Relaxed structures: Sc3InN4

Films of Sc3InN4 with (010) faces were cut to different thicknesses. Each has the bulk's composition, and bare surfaces. Indices refer to the conventional cell of the ordered crystal (C2/m). On the cubic axes of the simpler crystal in which Sc and In aren't told apart, (010) is of the type {110}. The in-plane lattice was held at the bulk's, and all atoms relaxed.

The (010) surface of Sc3InN4 (C2/m), 4.8 Å film, relaxed in PBEsol (Quantum ESPRESSO):
24
Lattice="5.5233 0.0004 0 -1.7818 10.3952 0 0 0 16.2063" pbc="T T F"
In 2.762 0 6.467
N 2.802 3.869 6.526
N 0.939 6.527 6.526
N 4.645 1.328 6.585
Sc 0.926 2.598 6.598
Sc -0.891 5.198 6.629
Sc 2.816 7.798 6.598
N -0.904 9.068 6.585
Sc 0 0 8.103
N 1.735 1.428 8.103
Sc 3.642 2.585 8.103
N -0.084 3.856 8.103
In 1.871 5.198 8.103
N 3.826 6.539 8.103
Sc 0.1 7.811 8.103
N 2.006 8.967 8.103
N 4.645 1.328 9.621
Sc 0.926 2.598 9.608
Sc -0.891 5.198 9.577
Sc 2.816 7.798 9.608
N -0.904 9.068 9.621
In 2.762 0 9.739
N 2.802 3.869 9.681
N 0.939 6.527 9.681

The (010) surface of Sc3InN4 (C2/m), 6.4 Å film, relaxed in PBEsol (Quantum ESPRESSO):
32
Lattice="5.5233 0.0004 0 -1.7818 10.3952 0 0 0 17.8094" pbc="T T F"
N 2.814 3.812 6.521
N 0.928 6.584 6.521
In 2.762 0 6.626
N 4.642 1.301 6.639
Sc 0.932 2.588 6.647
Sc -0.891 5.198 6.636
Sc 2.809 7.808 6.647
N -0.9 9.095 6.639
In 1.871 5.198 7.877
Sc 0 0 8.015
Sc 3.664 2.603 7.973
N -0.05 3.879 7.974
N 3.791 6.516 7.974
Sc 0.078 7.792 7.973
N 1.774 1.39 8.052
N 1.968 9.005 8.052
N 4.682 1.319 9.835
Sc 0.969 2.595 9.836
N 2.859 3.808 9.758
Sc -0.891 5.198 9.794
N 0.883 6.588 9.758
Sc 2.773 7.801 9.836
N -0.94 9.077 9.835
In 2.762 0 9.932
Sc 0 0 11.173
Sc 3.7 2.61 11.163
N -0.009 3.897 11.17
In 1.871 5.198 11.183
N 3.751 6.499 11.17
Sc 0.041 7.786 11.163
N 1.818 1.386 11.289
N 1.923 9.009 11.289

The (010) surface of Sc3InN4 (C2/m), 8.0 Å film, relaxed in PBEsol (Quantum ESPRESSO):
40
Lattice="5.5233 0.0004 0 -1.7818 10.3952 0 0 0 19.4125" pbc="T T F"
In 2.762 0 6.514
N 2.773 3.828 6.536
N 0.969 6.567 6.536
N 4.599 1.296 6.6
Sc 0.937 2.613 6.625
Sc 2.805 7.783 6.625
N -0.857 9.1 6.6
Sc -0.891 5.198 6.655
Sc 0 0 8.035
Sc 3.638 2.589 8.034
N -0.091 3.869 8.047
In 1.871 5.198 8.007
N 3.832 6.527 8.047
Sc 0.103 7.807 8.034
N 1.736 1.417 8.069
N 2.005 8.978 8.069
In 2.762 0 9.706
N 4.608 1.303 9.706
Sc 0.888 2.59 9.706
N 2.786 3.876 9.706
Sc -0.891 5.198 9.706
N 0.955 6.52 9.706
Sc 2.854 7.806 9.706
N -0.866 9.092 9.706
N 1.736 1.417 11.344
N 2.005 8.978 11.344
Sc 0 0 11.377
Sc 3.638 2.589 11.378
N -0.091 3.869 11.366
In 1.871 5.198 11.406
N 3.832 6.527 11.366
Sc 0.103 7.807 11.378
N 4.599 1.296 12.812
Sc 0.937 2.613 12.787
Sc -0.891 5.198 12.758
Sc 2.805 7.783 12.787
N -0.857 9.1 12.812
In 2.762 0 12.898
N 2.773 3.828 12.877
N 0.969 6.567 12.877
